Relaxed structures: CaIr2Sn2

One point defect at a time was put into CaIr2Sn2: Ir-on-Sn antisite (4-fold site); Ir vacancy (4-fold site); Sn-on-Ir antisite (5-fold site). The perfect cell has 30 atoms. Its lattice was held, and the atoms relaxed.

A neutral Ir-on-Sn antisite (4-fold site) in CaIr2Sn2 (P4/nmm), 30-atom cell, relaxed in r2SCAN:
{"group": "C222", "cell": {"a": 6.222, "b": 18.667, "c": 11.064}, "sites": [["Ca", "4k", 0.25, 0.25, 0.7546], ["Ca", "8l", 0.2496, 0.4177, 0.2417], ["Ir", "2a", 0, 0, 0], ["Ir", "2b", 0, 0.5, 0], ["Ir", "2d", 0, 0, 0.5], ["Ir", "4g", 0, 0.1674, 0], ["Ir", "4g", 0, 0.3326, 0], ["Ir", "4k", 0.25, 0.25, 0.3692], ["Ir", "8l", 0.2463, 0.0802, 0.6325], ["Sn", "2c", 0, 0.5, 0.5], ["Sn", "4h", 0, 0.1628, 0.5], ["Sn", "4h", 0, 0.3347, 0.5], ["Sn", "4k", 0.25, 0.25, 0.1317], ["Sn", "8l", 0.2495, 0.4161, 0.8691]]}

A neutral Ir-on-Sn antisite (4-fold site) in CaIr2Sn2 (P4/nmm), 30-atom cell, relaxed in PBEsol:
{"group": "C222", "cell": {"a": 6.169, "b": 18.506, "c": 11.091}, "sites": [["Ca", "4k", 0.25, 0.25, 0.7547], ["Ca", "8l", 0.2496, 0.4177, 0.2418], ["Ir", "2a", 0, 0, 0], ["Ir", "2b", 0, 0.5, 0], ["Ir", "2d", 0, 0, 0.5], ["Ir", "4g", 0, 0.1674, 0], ["Ir", "4g", 0, 0.3325, 0], ["Ir", "4k", 0.25, 0.25, 0.3685], ["Ir", "8l", 0.2461, 0.0801, 0.6334], ["Sn", "2c", 0, 0.5, 0.5], ["Sn", "4h", 0, 0.1627, 0.5], ["Sn", "4h", 0, 0.3346, 0.5], ["Sn", "4k", 0.25, 0.25, 0.1328], ["Sn", "8l", 0.2495, 0.4161, 0.8682]]}

A neutral Ir vacancy (4-fold site) in CaIr2Sn2 (P4/nmm), 30-atom cell, relaxed in r2SCAN:
{"group": "C222", "cell": {"a": 6.222, "b": 18.667, "c": 11.064}, "sites": [["Ca", "4k", 0.25, 0.25, 0.761], ["Ca", "8l", 0.2286, 0.4151, 0.2378], ["Ir", "2b", 0, 0.5, 0], ["Ir", "4g", 0, 0.1719, 0], ["Ir", "4g", 0, 0.3356, 0], ["Ir", "4k", 0.25, 0.25, 0.369], ["Ir", "8l", 0.2463, 0.0817, 0.6406], ["Sn", "2c", 0, 0.5, 0.5], ["Sn", "2d", 0, 0, 0.5], ["Sn", "4h", 0, 0.1653, 0.5], ["Sn", "4h", 0, 0.3359, 0.5], ["Sn", "4k", 0.25, 0.25, 0.133], ["Sn", "8l", 0.2271, 0.079, 0.8824]]}

A neutral Ir vacancy (4-fold site) in CaIr2Sn2 (P4/nmm), 30-atom cell, relaxed in PBEsol:
{"group": "C222", "cell": {"a": 6.169, "b": 18.506, "c": 11.091}, "sites": [["Ca", "4k", 0.25, 0.25, 0.7622], ["Ca", "8l", 0.2254, 0.4149, 0.2385], ["Ir", "2b", 0, 0.5, 0], ["Ir", "4g", 0, 0.1724, 0], ["Ir", "4g", 0, 0.3362, 0], ["Ir", "4k", 0.25, 0.25, 0.3682], ["Ir", "8l", 0.2464, 0.0817, 0.6414], ["Sn", "2c", 0, 0.5, 0.5], ["Sn", "2d", 0, 0, 0.5], ["Sn", "4h", 0, 0.1653, 0.5], ["Sn", "4h", 0, 0.3358, 0.5], ["Sn", "4k", 0.25, 0.25, 0.1341], ["Sn", "8l", 0.2236, 0.0782, 0.8818]]}

A neutral Sn-on-Ir antisite (5-fold site) in CaIr2Sn2 (P4/nmm), 30-atom cell, relaxed in r2SCAN:
30
Lattice="4.3999 -4.3999 0 4.3999 8.7999 0 0 0 11.0638" pbc="T T T"
Ir 4.452 0.057 0.027
Ir 6.553 6.519 0.017
Ir 2.232 2.294 0.054
Ir 8.686 4.372 0.072
Sn 4.399 -2.186 1.419
Sn 4.335 6.556 1.45
Sn 4.401 2.226 1.525
Ca 6.504 4.407 2.445
Ca 2.279 -0.006 2.518
Ca 6.559 0.034 2.656
Ir 4.287 -2.05 3.985
Ir 4.536 6.166 4.032
Ir 4.507 2.41 4.127
Sn 8.717 4.267 4.741
Sn 2.164 2.346 5.31
Sn 4.379 0.13 5.492
Sn 6.759 2.121 5.53
Sn 6.651 6.546 5.602
Sn 4.632 4.315 5.962
Ir 6.568 -0.033 7.017
Ir 7.204 4.333 6.982
Sn 1.491 0.135 7.127
Ca 4.384 2.152 8.499
Ca 4.267 -2.003 8.602
Ca 4.331 6.492 8.586
Sn 6.604 4.378 9.54
Sn 2.209 4.408 9.596
Sn 2.147 0.031 9.885
Ir 6.551 2.209 11.049
Ir 4.414 4.367 11.031

A neutral Sn-on-Ir antisite (5-fold site) in CaIr2Sn2 (P4/nmm), 30-atom cell, relaxed in PBEsol:
30
Lattice="4.3618 -4.3618 0 4.3618 8.7236 0 0 0 11.0911" pbc="T T T"
Ir 4.408 0.069 0.027
Ir 6.483 6.457 0.011
Ir 2.223 2.274 0.053
Ir 8.605 4.315 0.073
Sn 4.359 -2.171 1.413
Sn 4.366 2.217 1.55
Sn 4.293 6.486 1.485
Ca 6.455 4.377 2.428
Ca 2.261 -0.008 2.484
Ca 6.495 0.032 2.649
Ir 4.229 -2.033 3.973
Ir 4.485 2.473 4.137
Ir 4.511 6.029 4.057
Sn 4.292 8.56 4.695
Sn 2.137 2.341 5.292
Sn 4.322 0.158 5.468
Sn 2.242 -2.228 5.641
Sn 6.713 2.097 5.551
Sn 4.608 4.27 6.065
Ir 6.475 -0.042 7.04
Ir 7.222 4.296 7.004
Sn 1.424 0.161 7.134
Ca 4.33 2.112 8.546
Ca 4.297 6.446 8.636
Ca 4.232 -1.983 8.676
Sn 6.548 4.334 9.54
Sn 2.192 4.375 9.613
Sn 2.119 0.031 9.883
Ir 6.496 2.193 11.082
Ir 4.382 4.33 11.052
